Relaxed structures: Mn3Ir

Films of Mn3Ir with (0001) faces were cut to different thicknesses. Each has the bulk's composition, and bare surfaces. The in-plane lattice was held at the bulk's, and all atoms relaxed.

Mn3Ir (P63/mmc), relaxed in PBE (Quantum ESPRESSO):
{"group": "P6_3/mmc", "cell": {"a": 5.167, "c": 4.038}, "sites": [["Ir", "2c", "1/3", "2/3", 0.25], ["Mn", "6h", 0.1562, 0.3125, 0.75]]}

The (0001) surface of Mn3Ir (P63/mmc), 4.0 Å film, relaxed in PBE (Quantum ESPRESSO) (doubtful):
8
Lattice="5.1668 0 0 -2.5834 4.4745 0 0 0 15.0204" pbc="T T F"
Ir 2.583 1.492 6.516
Mn 0 1.434 6.603
Mn -1.342 3.758 6.603
Mn 1.342 3.758 6.603
Mn 1.242 0.717 8.417
Mn 3.925 0.717 8.417
Mn 2.583 3.041 8.417
Ir 0 2.983 8.504

The (0001) surface of Mn3Ir (P63/mmc), 6.1 Å film, relaxed in PBE (Quantum ESPRESSO) (doubtful):
12
Lattice="5.1668 0 0 -2.5834 4.4745 0 0 0 17.0407" pbc="T T F"
Ir 2.583 1.492 6.536
Mn 0 1.417 6.588
Mn -1.356 3.766 6.588
Mn 1.356 3.766 6.588
Mn 1.208 0.698 8.52
Mn 3.958 0.698 8.52
Ir 0 2.983 8.52
Mn 2.583 3.079 8.52
Mn 0 1.417 10.452
Ir 2.583 1.492 10.505
Mn -1.356 3.766 10.452
Mn 1.356 3.766 10.452

The (0001) surface of Mn3Ir (P63/mmc), 8.1 Å film, relaxed in PBE (Quantum ESPRESSO) (doubtful):
16
Lattice="5.1668 0 0 -2.5834 4.4745 0 0 0 19.0611" pbc="T T F"
Ir 2.583 1.492 6.501
Mn 0 1.427 6.596
Mn -1.347 3.761 6.596
Mn 1.347 3.761 6.596
Mn 1.201 0.693 8.454
Mn 3.966 0.693 8.454
Mn 2.583 3.088 8.454
Ir 0 2.983 8.554
Ir 2.583 1.492 10.507
Mn 0 1.387 10.607
Mn -1.383 3.781 10.607
Mn 1.383 3.781 10.607
Mn 1.236 0.714 12.466
Mn 3.931 0.714 12.466
Mn 2.583 3.047 12.466
Ir 0 2.983 12.56
